Relaxed structures: Ga3AlP4

In Ga3AlP4, a fraction x of the Al atoms was replaced by In. Every composition used one cell of 16 atoms with 2 of these sites, and the atoms and the lattice relaxed.

Ga3AlP4 (Cm), relaxed in PBE (VASP):
{"group": "Cm", "cell": {"a": 6.741, "b": 3.894, "c": 12.908, "beta": 100.05}, "sites": [["Al", "2a", 0.2501, 0.5, 0.2502], ["Ga", "2a", 0, 0.5, 0.5], ["Ga", "2a", 0.25, 0, 0.7501], ["Ga", "2a", 0.5, 0.5, 0.9999], ["P", "2a", 0.1875, 0, 0.5626], ["P", "2a", 0.1876, 0.5, 0.0628], ["P", "2a", 0.4373, 0, 0.3119], ["P", "2a", 0.4375, 0.5, 0.8125]]}

Ga6AlInP8 (Pm), relaxed in PBE (VASP):
{"group": "Pm", "cell": {"a": 6.808, "b": 3.931, "c": 13.053, "beta": 100.02}, "sites": [["Al", "1b", 0.7496, 0.5, 0.7495], ["Ga", "1a", 0.5014, 0, 0.4976], ["Ga", "1a", 0.75, 0, 0.25], ["Ga", "1a", 0.9983, 0, 0.0026], ["Ga", "1b", 0.2498, 0.5, 0.2501], ["Ga", "1b", 0.5043, 0.5, 0.0051], ["Ga", "1b", 0.9962, 0.5, 0.495], ["In", "1a", 0.2512, 0, 0.751], ["P", "1a", 0.0616, 0, 0.1887], ["P", "1a", 0.3164, 0, 0.9487], ["P", "1a", 0.577, 0, 0.6838], ["P", "1a", 0.8113, 0, 0.4344], ["P", "1b", 0.0438, 0.5, 0.6792], ["P", "1b", 0.3125, 0.5, 0.4369], ["P", "1b", 0.5644, 0.5, 0.1901], ["P", "1b", 0.8123, 0.5, 0.9372]]}

Ga3InP4 (Cm), relaxed in PBE (VASP):
{"group": "Cm", "cell": {"a": 6.876, "b": 3.972, "c": 13.214, "beta": 100.0}, "sites": [["Ga", "2a", 0.0029, 0.5, 0.5077], ["Ga", "2a", 0.2499, 0, 0.7498], ["Ga", "2a", 0.497, 0.5, 0.9921], ["In", "2a", 0.2496, 0.5, 0.2486], ["P", "2a", 0.1834, 0.5, 0.0512], ["P", "2a", 0.1891, 0, 0.5665], ["P", "2a", 0.4362, 0.5, 0.8088], ["P", "2a", 0.4419, 0, 0.3254]]}
